Relaxed structures: CsLuS2

Films of CsLuS2 with (11-20) faces were cut to different thicknesses. Each has the bulk's composition, and bare surfaces. Indices refer to the conventional cell of the ordered crystal (R-3m). The in-plane lattice was held at the bulk's, and all atoms relaxed.

The (11-20) surface of CsLuS2 (R-3m), 4.0 Å film, relaxed in PBE (VASP):
8
Lattice="8.3674 0 0 -1.9435 6.7089 0 0 0 15.0163" pbc="T T F"
Cs -0.972 3.354 6.063
S 2.212 1.326 6.401
S 4.212 5.383 6.401
Lu 4.184 0 7.41
Lu 3.212 3.354 7.606
S 5.184 2.028 8.616
S 1.24 4.681 8.616
Cs 0 0 8.953

The (11-20) surface of CsLuS2 (R-3m), 6.0 Å film, relaxed in r2SCAN (VASP):
12
Lattice="8.3661 0.0166 0 -1.9298 6.6617 0 0 0 17.0325" pbc="T T F"
Cs -0.965 3.331 5.967
S 2.309 1.675 6.476
S 4.127 5.004 6.476
Lu 4.183 0.008 6.851
Cs 0 0 8.516
S 5.357 1.64 8.516
Lu 3.218 3.339 8.516
S 1.08 5.038 8.516
Lu 4.183 0.008 10.182
S 2.309 1.675 10.557
S 4.127 5.004 10.557
Cs -0.965 3.331 11.065

The (11-20) surface of CsLuS2 (R-3m), 6.0 Å film, relaxed in PBE (VASP):
12
Lattice="8.3674 0 0 -1.9435 6.7089 0 0 0 17.0325" pbc="T T F"
Cs -0.972 3.354 5.922
S 2.311 1.679 6.463
S 4.113 5.03 6.463
Lu 4.184 0 6.852
Cs 0 0 8.516
S 5.364 1.644 8.516
Lu 3.212 3.354 8.516
S 1.06 5.065 8.516
Lu 4.184 0 10.181
S 2.311 1.679 10.569
S 4.113 5.03 10.569
Cs -0.972 3.354 11.111

The (11-20) surface of CsLuS2 (R-3m), 8.1 Å film, relaxed in r2SCAN (VASP):
16
Lattice="8.3661 0.0166 0 -1.9298 6.6617 0 0 0 19.0488" pbc="T T F"
Cs -0.965 3.331 5.982
S 2.329 1.64 6.401
S 4.108 5.038 6.401
Lu 4.183 0.008 7.062
Lu 3.218 3.339 8.217
Cs 0 0 8.312
S 5.296 1.642 8.637
S 1.14 5.036 8.637
S 2.105 1.705 10.412
S 4.331 4.973 10.412
Cs -0.965 3.331 10.737
Lu 4.183 0.008 10.831
Lu 3.218 3.339 11.987
S 5.072 1.708 12.648
S 1.364 4.971 12.648
Cs 0 0 13.067

The (11-20) surface of CsLuS2 (R-3m), 8.1 Å film, relaxed in PBE (VASP):
16
Lattice="8.3674 0 0 -1.9435 6.7089 0 0 0 19.0488" pbc="T T F"
Cs -0.972 3.354 5.916
S 2.334 1.64 6.377
S 4.09 5.069 6.377
Lu 4.184 0 7.073
Lu 3.212 3.354 8.194
Cs 0 0 8.291
S 5.301 1.655 8.635
S 1.123 5.054 8.635
S 2.095 1.7 10.413
S 4.329 5.009 10.413
Cs -0.972 3.354 10.758
Lu 4.184 0 10.855
Lu 3.212 3.354 11.976
S 5.062 1.715 12.672
S 1.362 4.994 12.672
Cs 0 0 13.133
